Crystal record: LaScGe2Si2 (P2)

This crystal was built from LaGeSi (I-4m2; itself made from LaSi2 by substitution) by replacing 50% of the La by Sc in an ordered pattern.

Method
The geometry is from PBE (VASP, 500 eV cutoff) under symmetry constraints. Single-point runs followed with r2SCAN (GPAW). Values from the machine-learned potential PET-OMAD-S follow a separate relaxation.

Computing times, on virtual CPUs of a shared server
Method | k-points | One run
PBE (VASP) | 6×6×6 | not given
r2SCAN (GPAW) | 6×6×6 | 46 min on 8 CPUs
PET-OMAD-S | n/a | under 1 s on 1 CPU
One run is the wall time to compute the 12-atom cell from scratch, at fixed geometry with those k-points, plus any analysis of its bands, orbitals and charges, which differs between methods.

A machine-learned potential finds that this structure, once disturbed, distorts and gains at least 20 meV per atom. The density of states is a broadened average over interpolated bands, and can be 20% or more from the value at the Fermi level itself.

Structure
data_LaScGe2Si2
_symmetry_space_group_name_H-M 'P2'
_symmetry_Int_Tables_number 3
_cell_length_a 5.661
_cell_length_b 5.645
_cell_length_c 8.334
_cell_angle_alpha 90
_cell_angle_beta 108.74
_cell_angle_gamma 90
loop_
_atom_site_label
_atom_site_fract_x
_atom_site_fract_y
_atom_site_fract_z
Si1 0.5789 0.4981 0.1521
Si2 0.0729 0.9994 0.1506
Ge1 0.0823 0.7446 0.6696
Ge2 0.3998 0.2553 0.3287
Sc1 0 0.5001 0
La1 0.5 0.9989 0
La2 0.5 0.7525 0.5
Sc2 0 0.2537 0.5

Properties
Formation energy (eV/atom): PBE gives −0.442, PET-OMAD-S gives −0.489
Volume per atom (Å³): PBE gives 21.02, PET-OMAD-S gives 20.15
Density of states within 0.4 eV of E_F (states/eV per atom): PBE gives 0.46, r2SCAN gives 0.41

It has no band gap in PBE.

Stability
At 0 K, PET-OMAD-S finds it unstable, with imaginary vibration at the zone centre (down to 66i cm⁻¹).